Co4Cu (Immm)

The starting structure is that of Co (Fm-3m), with 1/5 of the Co replaced by Cu in one ordered arrangement.

Method
The geometry is from LDA (Quantum ESPRESSO, 45 Ry cutoff) under symmetry constraints. Single-point runs followed with r2SCAN (VASP). Values from the machine-learned potential PET-OMat-S follow a separate relaxation.

Computing times, on virtual CPUs of a shared server
Method | k-points | One run
LDA (Quantum ESPRESSO) | 15×15×15 | 4.4 min on 16 CPUs
r2SCAN (VASP) | 15×15×15 | not given
PET-OMat-S | n/a | under 1 s on 1 CPU
One run is the wall time to compute the 5-atom cell from scratch, at fixed geometry with those k-points, plus any analysis of its bands, orbitals and charges, which differs between methods.

The density of states is a broadened average over interpolated bands, and can be 20% or more from the value at the Fermi level itself. Bulk Co4Cu was computed with parallel spins. At its relaxed geometry under LDA, one antiparallel start ends about 110 meV per magnetic atom higher, and no other order was tried.

Structure
data_Co4Cu
_symmetry_space_group_name_H-M 'Immm'
_symmetry_Int_Tables_number 71
_cell_length_a 2.429
_cell_length_b 3.448
_cell_length_c 12.151
_cell_angle_alpha 90
_cell_angle_beta 90
_cell_angle_gamma 90
loop_
_atom_site_label
_atom_site_fract_x
_atom_site_fract_y
_atom_site_fract_z
Co1 0 0 0.3003
Co2 0 0 0.1043
Cu1 0 0 0.5

Stability
At 0 K, PET-OMat-S finds no imaginary vibration in a supercell of 80 atoms. In LDA it is unstable against its elements.

Properties
Property | LDA | PET-OMat-S | r2SCAN
Formation energy (eV/atom) | 0.084 | 0.076 | n/a
Spin moment per atom (μB) | 1.25 | n/a | 1.43
Volume per atom (Å³) | 10.18 | 11.05 | n/a
Bulk modulus (GPa) | n/a | 178 | n/a
Density of states at E_F (states/eV per atom) | 0.97 | n/a | 0.65

It has no band gap in LDA, and the states at the Fermi level are mainly Co d.

Experiment
A sample of this composition has been made, with a cell that fits Fm-3m (Bachmaier and Motz, 2014).